Relaxed structures: LiAlS2

In LiAlS2, every Al atom was replaced by Sc, Ga or In. Each began in the structure of LiAlS2, and the atoms and the lattice relaxed within its symmetry.

LiAlS2 (P3m1), relaxed in r2SCAN+D3(BJ) (GPAW):
{"group": "P3m1", "cell": {"a": 3.758, "c": 6.355}, "sites": [["Al", "1c", "2/3", "1/3", 0.0301], ["Li", "1a", 0, 0, 0.4769], ["S", "1a", 0, 0, 0.8792], ["S", "1c", "2/3", "1/3", 0.3638]]}

LiScS2 (P-6m2), relaxed in PBE (VASP):
{"group": "P-6m2", "cell": {"a": 4.399, "c": 5.042}, "sites": [["Li", "1e", "2/3", "1/3", 0], ["S", "1c", "1/3", "2/3", 0], ["S", "1f", "2/3", "1/3", 0.5], ["Sc", "1d", "1/3", "2/3", 0.5]]}

LiGaS2 (P3m1), relaxed in PBE (VASP):
{"group": "P3m1", "cell": {"a": 3.825, "c": 6.494}, "sites": [["Ga", "1c", "2/3", "1/3", 0.0337], ["Li", "1a", 0, 0, 0.4723], ["S", "1a", 0, 0, 0.8768], ["S", "1c", "2/3", "1/3", 0.3673]]}

LiInS2 (P3m1), relaxed in PBEsol (GPAW):
{"group": "P3m1", "cell": {"a": 3.981, "c": 6.555}, "sites": [["In", "1c", "2/3", "1/3", 0.0305], ["Li", "1a", 0, 0, 0.4689], ["S", "1a", 0, 0, 0.862], ["S", "1c", "2/3", "1/3", 0.3885]]}

LiInS2 (P3m1), relaxed in PBE (VASP):
{"group": "P3m1", "cell": {"a": 4.03, "c": 6.679}, "sites": [["In", "1c", "2/3", "1/3", 0.0323], ["Li", "1a", 0, 0, 0.4664], ["S", "1a", 0, 0, 0.8644], ["S", "1c", "2/3", "1/3", 0.387]]}

LiInS2 (P3m1), relaxed in r2SCAN+D3(BJ) (GPAW):
{"group": "P3m1", "cell": {"a": 3.977, "c": 6.538}, "sites": [["In", "1c", "2/3", "1/3", 0.0298], ["Li", "1a", 0, 0, 0.4702], ["S", "1a", 0, 0, 0.8616], ["S", "1c", "2/3", "1/3", 0.3884]]}

LiScS2 (P3m1), held on the lattice of LiAlS2, relaxed in PBEsol (GPAW):
{"group": "P3m1", "cell": {"a": 3.765, "c": 6.418}, "sites": [["Li", "1a", 0, 0, 0.4832], ["S", "1a", 0, 0, 0.859], ["S", "1c", "2/3", "1/3", 0.3809], ["Sc", "1c", "2/3", "1/3", 0.027]]}

LiScS2 (P3m1), held on the lattice of LiAlS2, relaxed in PBE (VASP):
{"group": "P3m1", "cell": {"a": 3.792, "c": 6.483}, "sites": [["Li", "1a", 0, 0, 0.4818], ["S", "1a", 0, 0, 0.8592], ["S", "1c", "2/3", "1/3", 0.381], ["Sc", "1c", "2/3", "1/3", 0.0279]]}
